Relaxed structures: PbSnSe2Te

In PbSnSe2Te, one Te atom in 7 was replaced by Br, Sb or I. All runs used one cell of 35 atoms, in which the atoms and the lattice relaxed.

Br substituting for Te in PbSnSe2Te (R3m), 1 in 7, relaxed in rVV10:
{"group": "R3", "cell": {"a": 11.17, "c": 29.459}, "sites": [["Br", "3a", 0, 0, 0.0079], ["Pb", "3a", 0, 0, 0.5884], ["Pb", "9b", 0.0476, 0.8092, 0.2564], ["Pb", "9b", 0.1444, 0.4296, 0.5898], ["Se", "3a", 0, 0, 0.2044], ["Se", "3a", 0, 0, 0.7911], ["Se", "9b", 0.0492, 0.8098, 0.8695], ["Se", "9b", 0.0522, 0.8139, 0.4581], ["Se", "9b", 0.1396, 0.4266, 0.2035], ["Se", "9b", 0.1463, 0.4334, 0.7898], ["Sn", "3a", 0, 0, 0.406], ["Sn", "9b", 0.0492, 0.8002, 0.0754], ["Sn", "9b", 0.142, 0.4295, 0.4064], ["Te", "9b", 0.0486, 0.8099, 0.6759], ["Te", "9b", 0.1416, 0.4256, 0.0092]]}

Sb substituting for Te in PbSnSe2Te (R3m), 1 in 7, relaxed in rVV10:
{"group": "R3", "cell": {"a": 11.118, "c": 29.711}, "sites": [["Pb", "3a", 0, 0, 0.4074], ["Pb", "9b", 0.0465, 0.2349, 0.077], ["Pb", "9b", 0.1447, 0.715, 0.4109], ["Sb", "3a", 0, 0, 0.987], ["Se", "3a", 0, 0, 0.2111], ["Se", "3a", 0, 0, 0.7985], ["Se", "9b", 0.0432, 0.2349, 0.4615], ["Se", "9b", 0.0495, 0.247, 0.8746], ["Se", "9b", 0.1391, 0.7094, 0.211], ["Se", "9b", 0.142, 0.713, 0.7966], ["Sn", "3a", 0, 0, 0.5961], ["Sn", "9b", 0.0474, 0.2375, 0.2619], ["Sn", "9b", 0.1478, 0.7136, 0.592], ["Te", "9b", 0.0484, 0.2394, 0.6574], ["Te", "9b", 0.1396, 0.7143, 0.9905]]}

I substituting for Te in PbSnSe2Te (R3m), 1 in 7, relaxed in rVV10:
{"group": "R3", "cell": {"a": 11.194, "c": 29.6}, "sites": [["I", "3a", 0, 0, 0.9945], ["Pb", "3a", 0, 0, 0.4115], ["Pb", "9b", 0.0495, 0.2422, 0.0788], ["Pb", "9b", 0.1417, 0.7127, 0.4101], ["Se", "3a", 0, 0, 0.2095], ["Se", "3a", 0, 0, 0.7951], ["Se", "9b", 0.047, 0.2349, 0.8763], ["Se", "9b", 0.0519, 0.2397, 0.464], ["Se", "9b", 0.1436, 0.7162, 0.797], ["Se", "9b", 0.1511, 0.7228, 0.2083], ["Sn", "3a", 0, 0, 0.5946], ["Sn", "9b", 0.0444, 0.2364, 0.2605], ["Sn", "9b", 0.1313, 0.7167, 0.5896], ["Te", "9b", 0.0493, 0.241, 0.6569], ["Te", "9b", 0.1423, 0.7142, 0.9901]]}
